Li2Be2CS (P4mm)

Li2Be2CS was modelled from Li2Be2CTe (P4mm; itself made from LiBeAs by substitution) by replacing Te by S.

The geometry is from PBE+D3(BJ) (GPAW, 500 eV cutoff) under symmetry constraints. Single-point runs followed with r2SCAN+D4 (VASP).

Computing times, on virtual CPUs of a shared server
Method | k-points | One run
PBE+D3(BJ) (GPAW) | 11×11×5 | 42 s on 2 CPUs
r2SCAN+D4 (VASP) | 11×11×5 | not given
One run is the wall time to compute the 6-atom cell from scratch, at fixed geometry with those k-points, plus any analysis of its bands, orbitals and charges, which differs between methods.

The formation energy's elemental references include diamond-cubic C and the S8 molecule. In PBE+D3(BJ), the conduction edge lies off the points of symmetry and was only roughly located, which at times puts the electron mass 10% or more off. In PBE+D3(BJ), the valence edge lies off the points of symmetry and was only roughly located, which at times puts the hole mass 10% or more off.

data_Li2Be2CS
_symmetry_space_group_name_H-M 'P4mm'
_symmetry_Int_Tables_number 99
_cell_length_a 3.258
_cell_length_b 3.258
_cell_length_c 5.577
_cell_angle_alpha 90
_cell_angle_beta 90
_cell_angle_gamma 90
loop_
_atom_site_label
_atom_site_fract_x
_atom_site_fract_y
_atom_site_fract_z
Li1 0.5 0.5 0.3518
Li2 0 0 0.5985
Be1 0 0.5 0.0469
C1 0 0 0.1873
S1 0.5 0.5 0.7686

At 0 K, PBE+D3(BJ) finds no imaginary vibration at the zone centre.

Band gap (eV): PBE+D3(BJ) gives 1.51, r2SCAN+D4 gives 1.93
Formation energy (eV/atom): PBE+D3(BJ) gives −0.501
Volume per atom (Å³): PBE+D3(BJ) gives 9.86
Bulk modulus (GPa): PBE+D3(BJ) gives 91
Harmonic-mean electron mass (m_e): PBE+D3(BJ) gives 0.771, r2SCAN+D4 gives 0.770
Harmonic-mean hole mass (m_e): PBE+D3(BJ) gives 0.78, r2SCAN+D4 gives 0.78
Shear modulus (GPa): PBE+D3(BJ) gives 63
Highest TO phonon at Γ (cm⁻¹): PBE+D3(BJ) gives 734

In PBE+D3(BJ) the gap is indirect; the valence edge is mainly C p and S p.